Crystal record: TaCo12Ga3 (P4/mmm)

The starting structure is that of HfNi12Al3 (P4/mmm), with Ni replaced by Co, Al replaced by Ga, and Hf replaced by Ta.

VASP relaxed the atoms and the lattice in PBE, with PBE PAW potentials (Co, Ga_d, Ta_pv), a 520 eV cutoff, Gaussian smearing of 0.1 eV and 7×7×2 k-points along the computed cell's own vectors. The spins are collinear and spin–orbit coupling is left out, so no moment has an orbital part. An atom's moment is the part within a sphere round it, so the atoms' moments needn't add up to the cell's. In a test, such moments on V to Ni lay typically 0.2 to 0.4 μB from measured ordered moments. In a test, a search of spin orders like the one below ended with antiparallel spins for three in four known antiferromagnets, and with parallel ones for seven in eight ferromagnets.

Computing times, on virtual CPUs of a shared server
Method | k-points | Work | Runs | Total CPU time
PBE (VASP) | 7×7×2 | 1 cell of 16 atoms, relaxed | 6 | 3.5 h
A total includes any relaxation, mostly from another method's geometry, and further runs for band edges, spin states, other properties or references, whose cells and meshes can differ.

The PBE formation energy is against the pure elements, each relaxed by the same method, and has no fitted corrections. In a test on known compounds, such values lay typically 0.05 eV per atom from measured enthalpies, and over 0.18 in one case of ten. It doesn't show whether the crystal is stable against other compounds.

Property | Method and value
Net spin moment of the 16-atom cell | PBE gives 13.60 μB
Formation energy | PBE gives −0.099 eV/atom
Volume | PBE gives 11.70 Å³ per atom

In PBE the state given has parallel spins, and no gap or one of under 0.1 eV. Its spins started with sizes of 2.5 μB on Co. The crystal was first relaxed from a start with parallel spins, and two other patterns of signs were then tried at that geometry. The first state is the one given. The nearest other had antiparallel spins that don't cancel, with a net moment of 2.28 μB for this cell, and lay 73 meV per atom of Co above it. An order that wasn't tried may lie lower. The relaxation kept the symmetry of the atoms and their starting spins. Any distortions of under 0.02 Å were then averaged out.

The crystal is tetragonal (P4/mmm). Its 16-atom cell in POSCAR format:
TaCo12Ga3
1.0
3.6543 0 0
0 3.6543 0
0 0 14.0143
Co Ga Ta
12 3 1
Direct
0.5 0.5 0
0.5 0.5 0.253
0.5 0.5 0.5
0.5 0.5 0.747
0.5 0 0.1306
0.5 0 0.3766
0.5 0 0.6234
0.5 0 0.8694
0 0.5 0.1306
0 0.5 0.3766
0 0.5 0.6234
0 0.5 0.8694
0 0 0.2532
0 0 0.5
0 0 0.7468
0 0 0

Spin moments in μB, in the same order of atoms:
PBE: 0.79 1.50 1.50 1.50 0.98 1.28 1.28 0.98 0.98 1.28 1.28 0.98 −0.07 −0.08 −0.07 −0.29